Hexagonal CsBe3NiF9 from first principles

The starting structure is that of RbBe3ZnF9 (P-6c2), with Zn replaced by Ni, and Rb replaced by Cs.

VASP relaxed the atoms and the lattice in PBE+U, with PBE PAW potentials (Be, F, Ni_pv, Cs_sv), a 520 eV cutoff, Gaussian smearing of 0.05 eV, U = 6.2 eV on Ni d and 4×4×2 k-points along the computed cell's own vectors. r2SCAN was run once at that geometry, with no U, from the same starting spins. The spins are collinear and spin–orbit coupling is left out, so no moment has an orbital part. An atom's moment is the part within a sphere round it, so the atoms' moments needn't add up to the cell's. In a test, such moments on V to Ni lay typically 0.2 to 0.4 μB from measured ordered moments. In a test, a search of spin orders like the one below ended with antiparallel spins for three in four known antiferromagnets, and with parallel ones for seven in eight ferromagnets.

Computing times, on virtual CPUs of a shared Intel Xeon server
Method | k-points | Work | Runs | Total CPU time
PBE+U (VASP) | 4×4×2 | 1 cell of 28 atoms, relaxed | 3 | 67 min
r2SCAN (VASP) | 4×4×2 | 1 cell of 28 atoms, fixed geometry | 1 | 64 min
A total includes any relaxation, mostly from another method's geometry, and further runs for band edges, spin states, other properties or references, whose cells and meshes can differ.

The PBE+U formation energy is against the pure elements, each relaxed by the same method but with no U on Ni. It includes the fitted corrections of Wang et al. (2021) that the Materials Project uses: −0.462 eV for each F and −2.541 eV for each Ni. In a test on known compounds, such values lay typically 0.05 eV per atom from measured enthalpies, and over 0.18 in one case of ten. It doesn't show whether the crystal is stable against other compounds.

The crystal is hexagonal (P-6c2). Its 28-atom cell in JSON:
{"lattice_angstrom": [[6.8683, 0.0, 0.0], [-3.4342, 5.9481, 0.0], [0.0, 0.0, 9.8079]], "species": ["Be", "Be", "Be", "Be", "Be", "Be", "F", "F", "F", "F", "F", "F", "F", "F", "F", "F", "F", "F", "F", "F", "F", "F", "F", "F", "Ni", "Ni", "Cs", "Cs"], "fractional": [[0.5339, 0.5893, 0.25], [0.5339, 0.9446, 0.75], [0.0554, 0.5893, 0.75], [0.4107, 0.4661, 0.75], [0.4107, 0.9446, 0.25], [0.0554, 0.4661, 0.25], [0.4364, 0.354, 0.62], [0.9176, 0.5636, 0.62], [0.646, 0.0824, 0.62], [0.646, 0.5636, 0.38], [0.5732, 0.8416, 0.25], [0.2684, 0.4268, 0.25], [0.1584, 0.7316, 0.25], [0.1584, 0.4268, 0.75], [0.2684, 0.8416, 0.75], [0.5732, 0.7316, 0.75], [0.646, 0.5636, 0.12], [0.9176, 0.354, 0.38], [0.4364, 0.0824, 0.38], [0.4364, 0.0824, 0.12], [0.9176, 0.354, 0.12], [0.4364, 0.354, 0.88], [0.9176, 0.5636, 0.88], [0.646, 0.0824, 0.88], [0.6667, 0.3333, 0.5], [0.6667, 0.3333, 0.0], [0.0, 0.0, 0.5], [0.0, 0.0, 0.0]]}

Spin moments in μB, in the same order of atoms:
PBE+U: 0.00 0.00 0.00 0.00 0.00 0.00 0.02 0.02 0.02 0.02 0.00 0.00 0.00 0.00 0.00 0.00 0.02 0.02 0.02 0.02 0.02 0.02 0.02 0.02 1.86 1.86 0.00 0.00
r2SCAN: 0.01 0.01 0.01 0.01 0.01 0.01 0.03 0.03 0.03 0.03 0.00 0.00 0.00 0.00 0.00 0.00 0.03 0.03 0.03 0.03 0.03 0.03 0.03 0.03 1.80 1.80 0.00 0.00

Property | Method and value
Net spin moment of the 28-atom cell | PBE+U gives 4.00 μB, r2SCAN gives 4.00 μB
Formation energy | PBE+U gives −3.271 eV/atom
Volume | PBE+U gives 14.31 Å³ per atom

In PBE+U the state given has parallel spins, and a gap at the computed k-points. Its spins started with sizes of 3 μB on Ni. The crystal was first relaxed from a start with parallel spins, and one other pattern of signs was then tried at that geometry. The first state is the one given. The other had antiparallel spins that cancel, and lay within 1 meV per atom of Ni of it, above or below. So small a difference leaves the true order open. The relaxation kept the symmetry of the atoms and their starting spins. Any distortions of under 0.02 Å were then averaged out.